Relaxed structures: K2AlF5

In K2AlF5, every Al atom was replaced by Sc, Ga or In. Each began in the structure of K2AlF5, and the atoms and the lattice relaxed within its symmetry.

K2AlF5 (P4/mmm), relaxed in r2SCAN (our DFT code):
{"group": "P4/mmm", "cell": {"a": 5.901, "c": 3.69}, "sites": [["Al", "1d", 0.5, 0.5, 0.5], ["F", "1c", 0.5, 0.5, 0], ["F", "4k", 0.2859, 0.2859, 0.5], ["K", "2f", 0, 0.5, 0]]}

K2AlF5 (P4/mmm), relaxed in SG4 (VASP):
{"group": "P4/mmm", "cell": {"a": 5.966, "c": 3.715}, "sites": [["Al", "1d", 0.5, 0.5, 0.5], ["F", "1c", 0.5, 0.5, 0], ["F", "4k", 0.2871, 0.2871, 0.5], ["K", "2f", 0, 0.5, 0]]}

K2AlF5 (P4/mmm), relaxed in LDA (Quantum ESPRESSO):
{"group": "P4/mmm", "cell": {"a": 5.721, "c": 3.636}, "sites": [["Al", "1d", 0.5, 0.5, 0.5], ["F", "1c", 0.5, 0.5, 0], ["F", "4k", 0.2801, 0.2801, 0.5], ["K", "2f", 0, 0.5, 0]]}

K2AlF5 (P4/mmm), relaxed in r2SCAN+D3(BJ)-ATM (our DFT code):
{"group": "P4/mmm", "cell": {"a": 5.859, "c": 3.683}, "sites": [["Al", "1d", 0.5, 0.5, 0.5], ["F", "1c", 0.5, 0.5, 0], ["F", "4k", 0.2845, 0.2845, 0.5], ["K", "2f", 0, 0.5, 0]]}

K2AlF5 (P4/mmm), relaxed in r2SCANh (our DFT code):
{"group": "P4/mmm", "cell": {"a": 5.894, "c": 3.679}, "sites": [["Al", "1d", 0.5, 0.5, 0.5], ["F", "1c", 0.5, 0.5, 0], ["F", "4k", 0.2862, 0.2862, 0.5], ["K", "2f", 0, 0.5, 0]]}

K2AlF5 (P4/mmm), relaxed in optB88-vdW (CP2K):
{"group": "P4/mmm", "cell": {"a": 5.913, "c": 3.726}, "sites": [["Al", "1d", 0.5, 0.5, 0.5], ["F", "1c", 0.5, 0.5, 0], ["F", "4k", 0.2847, 0.2847, 0.5], ["K", "2f", 0, 0.5, 0]]}

K2ScF5 (P4/mmm), unstable to distortion according to a learned potential, relaxed in PBEsol (our DFT code):
{"group": "P4/mmm", "cell": {"a": 6.106, "c": 4.012}, "sites": [["F", "1c", 0.5, 0.5, 0], ["F", "4k", 0.2705, 0.2705, 0.5], ["K", "2f", 0, 0.5, 0], ["Sc", "1d", 0.5, 0.5, 0.5]]}

K2ScF5 (P4/mmm), unstable to distortion according to a learned potential, relaxed in SG4 (VASP):
{"group": "P4/mmm", "cell": {"a": 6.178, "c": 4.035}, "sites": [["F", "1c", 0.5, 0.5, 0], ["F", "4k", 0.2722, 0.2722, 0.5], ["K", "2f", 0, 0.5, 0], ["Sc", "1d", 0.5, 0.5, 0.5]]}

K2ScF5 (P4/mmm), unstable to distortion according to a learned potential, relaxed in LDA (Quantum ESPRESSO):
{"group": "P4/mmm", "cell": {"a": 5.854, "c": 3.943}, "sites": [["F", "1c", 0.5, 0.5, 0], ["F", "4k", 0.2633, 0.2633, 0.5], ["K", "2f", 0, 0.5, 0], ["Sc", "1d", 0.5, 0.5, 0.5]]}

K2ScF5 (P4/mmm), unstable to distortion according to a learned potential, relaxed in r2SCAN+D3(BJ)-ATM (our DFT code):
{"group": "P4/mmm", "cell": {"a": 6.031, "c": 4.01}, "sites": [["F", "1c", 0.5, 0.5, 0], ["F", "4k", 0.2675, 0.2675, 0.5], ["K", "2f", 0, 0.5, 0], ["Sc", "1d", 0.5, 0.5, 0.5]]}

K2ScF5 (P4/mmm), unstable to distortion according to a learned potential, relaxed in r2SCANh (our DFT code):
{"group": "P4/mmm", "cell": {"a": 6.086, "c": 4.01}, "sites": [["F", "1c", 0.5, 0.5, 0], ["F", "4k", 0.2699, 0.2699, 0.5], ["K", "2f", 0, 0.5, 0], ["Sc", "1d", 0.5, 0.5, 0.5]]}

K2ScF5 (P4/mmm), unstable to distortion according to a learned potential, relaxed in HSE06 (our DFT code):
{"group": "P4/mmm", "cell": {"a": 6.211, "c": 4.03}, "sites": [["F", "1c", 0.5, 0.5, 0], ["F", "4k", 0.274, 0.274, 0.5], ["K", "2f", 0, 0.5, 0], ["Sc", "1d", 0.5, 0.5, 0.5]]}

K2ScF5 (P4/mmm), unstable to distortion according to a learned potential, relaxed in optB88-vdW (CP2K):
{"group": "P4/mmm", "cell": {"a": 6.079, "c": 4.033}, "sites": [["F", "1c", 0.5, 0.5, 0], ["F", "4k", 0.2682, 0.2682, 0.5], ["K", "2f", 0, 0.5, 0], ["Sc", "1d", 0.5, 0.5, 0.5]]}

K2GaF5 (P4/mmm), relaxed in PBEsol (our DFT code):
{"group": "P4/mmm", "cell": {"a": 5.931, "c": 3.871}, "sites": [["F", "1c", 0.5, 0.5, 0], ["F", "4k", 0.2766, 0.2766, 0.5], ["Ga", "1d", 0.5, 0.5, 0.5], ["K", "2f", 0, 0.5, 0]]}

K2GaF5 (P4/mmm), relaxed in SG4 (VASP):
{"group": "P4/mmm", "cell": {"a": 5.99, "c": 3.894}, "sites": [["F", "1c", 0.5, 0.5, 0], ["F", "4k", 0.2781, 0.2781, 0.5], ["Ga", "1d", 0.5, 0.5, 0.5], ["K", "2f", 0, 0.5, 0]]}

K2GaF5 (P4/mmm), relaxed in LDA (Quantum ESPRESSO):
{"group": "P4/mmm", "cell": {"a": 5.711, "c": 3.801}, "sites": [["F", "1c", 0.5, 0.5, 0], ["F", "4k", 0.2702, 0.2702, 0.5], ["Ga", "1d", 0.5, 0.5, 0.5], ["K", "2f", 0, 0.5, 0]]}

K2GaF5 (P4/mmm), relaxed in r2SCAN+D3(BJ)-ATM (our DFT code):
{"group": "P4/mmm", "cell": {"a": 5.87, "c": 3.846}, "sites": [["F", "1c", 0.5, 0.5, 0], ["F", "4k", 0.2753, 0.2753, 0.5], ["Ga", "1d", 0.5, 0.5, 0.5], ["K", "2f", 0, 0.5, 0]]}

K2GaF5 (P4/mmm), relaxed in r2SCANh (our DFT code):
{"group": "P4/mmm", "cell": {"a": 5.911, "c": 3.839}, "sites": [["F", "1c", 0.5, 0.5, 0], ["F", "4k", 0.2775, 0.2775, 0.5], ["Ga", "1d", 0.5, 0.5, 0.5], ["K", "2f", 0, 0.5, 0]]}

K2GaF5 (P4/mmm), relaxed in HSE06 (our DFT code):
{"group": "P4/mmm", "cell": {"a": 6.021, "c": 3.872}, "sites": [["F", "1c", 0.5, 0.5, 0], ["F", "4k", 0.2806, 0.2806, 0.5], ["Ga", "1d", 0.5, 0.5, 0.5], ["K", "2f", 0, 0.5, 0]]}

K2GaF5 (P4/mmm), relaxed in optB88-vdW (CP2K):
{"group": "P4/mmm", "cell": {"a": 5.92, "c": 3.916}, "sites": [["F", "1c", 0.5, 0.5, 0], ["F", "4k", 0.2734, 0.2734, 0.5], ["Ga", "1d", 0.5, 0.5, 0.5], ["K", "2f", 0, 0.5, 0]]}

K2InF5 (P4/mmm), unstable to distortion according to a learned potential, relaxed in PBEsol (our DFT code):
{"group": "P4/mmm", "cell": {"a": 6.153, "c": 4.157}, "sites": [["F", "1c", 0.5, 0.5, 0], ["F", "4k", 0.2644, 0.2644, 0.5], ["In", "1d", 0.5, 0.5, 0.5], ["K", "2f", 0, 0.5, 0]]}

K2InF5 (P4/mmm), unstable to distortion according to a learned potential, relaxed in SG4 (VASP):
{"group": "P4/mmm", "cell": {"a": 6.228, "c": 4.178}, "sites": [["F", "1c", 0.5, 0.5, 0], ["F", "4k", 0.2663, 0.2663, 0.5], ["In", "1d", 0.5, 0.5, 0.5], ["K", "2f", 0, 0.5, 0]]}

K2InF5 (P4/mmm), unstable to distortion according to a learned potential, relaxed in LDA (Quantum ESPRESSO):
{"group": "P4/mmm", "cell": {"a": 5.882, "c": 4.073}, "sites": [["F", "1c", 0.5, 0.5, 0], ["F", "4k", 0.2569, 0.2569, 0.5], ["In", "1d", 0.5, 0.5, 0.5], ["K", "2f", 0, 0.5, 0]]}

K2InF5 (P4/mmm), unstable to distortion according to a learned potential, relaxed in r2SCAN+D3(BJ)-ATM (our DFT code):
{"group": "P4/mmm", "cell": {"a": 6.067, "c": 4.135}, "sites": [["F", "1c", 0.5, 0.5, 0], ["F", "4k", 0.2618, 0.2618, 0.5], ["In", "1d", 0.5, 0.5, 0.5], ["K", "2f", 0, 0.5, 0]]}

K2InF5 (P4/mmm), unstable to distortion according to a learned potential, relaxed in r2SCANh (our DFT code):
{"group": "P4/mmm", "cell": {"a": 6.123, "c": 4.13}, "sites": [["F", "1c", 0.5, 0.5, 0], ["F", "4k", 0.2645, 0.2645, 0.5], ["In", "1d", 0.5, 0.5, 0.5], ["K", "2f", 0, 0.5, 0]]}

K2InF5 (P4/mmm), unstable to distortion according to a learned potential, relaxed in HSE06 (our DFT code):
{"group": "P4/mmm", "cell": {"a": 6.254, "c": 4.157}, "sites": [["F", "1c", 0.5, 0.5, 0], ["F", "4k", 0.2687, 0.2687, 0.5], ["In", "1d", 0.5, 0.5, 0.5], ["K", "2f", 0, 0.5, 0]]}

K2InF5 (P4/mmm), unstable to distortion according to a learned potential, relaxed in optB88-vdW (CP2K):
{"group": "P4/mmm", "cell": {"a": 6.119, "c": 4.2}, "sites": [["F", "1c", 0.5, 0.5, 0], ["F", "4k", 0.26, 0.26, 0.5], ["In", "1d", 0.5, 0.5, 0.5], ["K", "2f", 0, 0.5, 0]]}

K2GaF5 (P4/mmm), held on the lattice of K2AlF5, relaxed in r2SCAN (our DFT code):
{"group": "P4/mmm", "cell": {"a": 5.901, "c": 3.69}, "sites": [["F", "1c", 0.5, 0.5, 0], ["F", "4k", 0.2754, 0.2754, 0.5], ["Ga", "1d", 0.5, 0.5, 0.5], ["K", "2f", 0, 0.5, 0]]}

K2GaF5 (P4/mmm), held on the lattice of K2AlF5, relaxed in PBEsol (our DFT code):
{"group": "P4/mmm", "cell": {"a": 5.913, "c": 3.704}, "sites": [["F", "1c", 0.5, 0.5, 0], ["F", "4k", 0.275, 0.275, 0.5], ["Ga", "1d", 0.5, 0.5, 0.5], ["K", "2f", 0, 0.5, 0]]}

K2GaF5 (P4/mmm), held on the lattice of K2AlF5, relaxed in SG4 (VASP):
{"group": "P4/mmm", "cell": {"a": 5.966, "c": 3.715}, "sites": [["F", "1c", 0.5, 0.5, 0], ["F", "4k", 0.2762, 0.2762, 0.5], ["Ga", "1d", 0.5, 0.5, 0.5], ["K", "2f", 0, 0.5, 0]]}

K2GaF5 (P4/mmm), held on the lattice of K2AlF5, relaxed in LDA (Quantum ESPRESSO):
{"group": "P4/mmm", "cell": {"a": 5.721, "c": 3.636}, "sites": [["F", "1c", 0.5, 0.5, 0], ["F", "4k", 0.2695, 0.2695, 0.5], ["Ga", "1d", 0.5, 0.5, 0.5], ["K", "2f", 0, 0.5, 0]]}

K2GaF5 (P4/mmm), held on the lattice of K2AlF5, relaxed in r2SCAN+D3(BJ)-ATM (our DFT code):
{"group": "P4/mmm", "cell": {"a": 5.86, "c": 3.683}, "sites": [["F", "1c", 0.5, 0.5, 0], ["F", "4k", 0.274, 0.274, 0.5], ["Ga", "1d", 0.5, 0.5, 0.5], ["K", "2f", 0, 0.5, 0]]}

K2GaF5 (P4/mmm), held on the lattice of K2AlF5, relaxed in r2SCANh (our DFT code):
{"group": "P4/mmm", "cell": {"a": 5.894, "c": 3.679}, "sites": [["F", "1c", 0.5, 0.5, 0], ["F", "4k", 0.2759, 0.2759, 0.5], ["Ga", "1d", 0.5, 0.5, 0.5], ["K", "2f", 0, 0.5, 0]]}

K2GaF5 (P4/mmm), held on the lattice of K2AlF5, relaxed in HSE06 (our DFT code):
{"group": "P4/mmm", "cell": {"a": 5.988, "c": 3.708}, "sites": [["F", "1c", 0.5, 0.5, 0], ["F", "4k", 0.2786, 0.2786, 0.5], ["Ga", "1d", 0.5, 0.5, 0.5], ["K", "2f", 0, 0.5, 0]]}

K2GaF5 (P4/mmm), held on the lattice of K2AlF5, relaxed in optB88-vdW (CP2K):
{"group": "P4/mmm", "cell": {"a": 5.913, "c": 3.726}, "sites": [["F", "1c", 0.5, 0.5, 0], ["F", "4k", 0.2717, 0.2717, 0.5], ["Ga", "1d", 0.5, 0.5, 0.5], ["K", "2f", 0, 0.5, 0]]}
